Relaxed structures: PbSiC2

Hydrostatic pressure was applied to PbSiC2. The atoms and the lattice relaxed at each pressure.

PbSiC2 (Pmm2), unstable to distortion according to a learned potential, relaxed in rev-vdW-DF2 (VASP):
{"group": "Pmm2", "cell": {"a": 2.685, "b": 3.145, "c": 7.474}, "sites": [["C", "1b", 0, 0.5, 0.6952], ["C", "1d", 0.5, 0.5, 0.603], ["Pb", "1c", 0.5, 0, 0.3337], ["Si", "1a", 0, 0, 0.8681]]}

PbSiC2 (Pmm2), unstable to distortion according to a learned potential, relaxed in LDA (CP2K):
{"group": "Pmm2", "cell": {"a": 2.629, "b": 3.078, "c": 7.339}, "sites": [["C", "1b", 0, 0.5, 0.6942], ["C", "1d", 0.5, 0.5, 0.6011], ["Pb", "1c", 0.5, 0, 0.3353], ["Si", "1a", 0, 0, 0.8694]]}

PbSiC2 (Pmm2), at 0.5 GPa, relaxed in rev-vdW-DF2 (VASP):
{"group": "Pmm2", "cell": {"a": 2.682, "b": 3.138, "c": 7.425}, "sites": [["C", "1b", 0, 0.5, 0.6956], ["C", "1d", 0.5, 0.5, 0.6029], ["Pb", "1c", 0.5, 0, 0.3316], ["Si", "1a", 0, 0, 0.8699]]}

PbSiC2 (Pmm2), at 0.5 GPa, relaxed in LDA (CP2K):
{"group": "Pmm2", "cell": {"a": 2.626, "b": 3.071, "c": 7.294}, "sites": [["C", "1b", 0, 0.5, 0.6946], ["C", "1d", 0.5, 0.5, 0.6011], ["Pb", "1c", 0.5, 0, 0.3333], ["Si", "1a", 0, 0, 0.8711]]}

PbSiC2 (Pmm2), at 1 GPa, relaxed in rev-vdW-DF2 (VASP):
{"group": "Pmm2", "cell": {"a": 2.679, "b": 3.132, "c": 7.379}, "sites": [["C", "1b", 0, 0.5, 0.696], ["C", "1d", 0.5, 0.5, 0.6028], ["Pb", "1c", 0.5, 0, 0.3296], ["Si", "1a", 0, 0, 0.8716]]}

PbSiC2 (Pmm2), at 1 GPa, relaxed in LDA (CP2K):
{"group": "Pmm2", "cell": {"a": 2.623, "b": 3.065, "c": 7.252}, "sites": [["C", "1b", 0, 0.5, 0.6949], ["C", "1d", 0.5, 0.5, 0.601], ["Pb", "1c", 0.5, 0, 0.3315], ["Si", "1a", 0, 0, 0.8726]]}

PbSiC2 (Pmm2), at 1.5 GPa, relaxed in rev-vdW-DF2 (VASP):
{"group": "Pmm2", "cell": {"a": 2.676, "b": 3.125, "c": 7.339}, "sites": [["C", "1b", 0, 0.5, 0.6963], ["C", "1d", 0.5, 0.5, 0.6028], ["Pb", "1c", 0.5, 0, 0.3279], ["Si", "1a", 0, 0, 0.8731]]}

PbSiC2 (Pmm2), at 1.5 GPa, relaxed in LDA (CP2K):
{"group": "Pmm2", "cell": {"a": 2.621, "b": 3.059, "c": 7.216}, "sites": [["C", "1b", 0, 0.5, 0.6952], ["C", "1d", 0.5, 0.5, 0.6009], ["Pb", "1c", 0.5, 0, 0.3299], ["Si", "1a", 0, 0, 0.8739]]}

PbSiC2 (Pmm2), at 2 GPa, relaxed in rev-vdW-DF2 (VASP):
{"group": "Pmm2", "cell": {"a": 2.674, "b": 3.119, "c": 7.306}, "sites": [["C", "1b", 0, 0.5, 0.6965], ["C", "1d", 0.5, 0.5, 0.6027], ["Pb", "1c", 0.5, 0, 0.3265], ["Si", "1a", 0, 0, 0.8743]]}

PbSiC2 (Pmm2), at 2 GPa, relaxed in LDA (CP2K):
{"group": "Pmm2", "cell": {"a": 2.618, "b": 3.053, "c": 7.186}, "sites": [["C", "1b", 0, 0.5, 0.6955], ["C", "1d", 0.5, 0.5, 0.6008], ["Pb", "1c", 0.5, 0, 0.3286], ["Si", "1a", 0, 0, 0.8751]]}
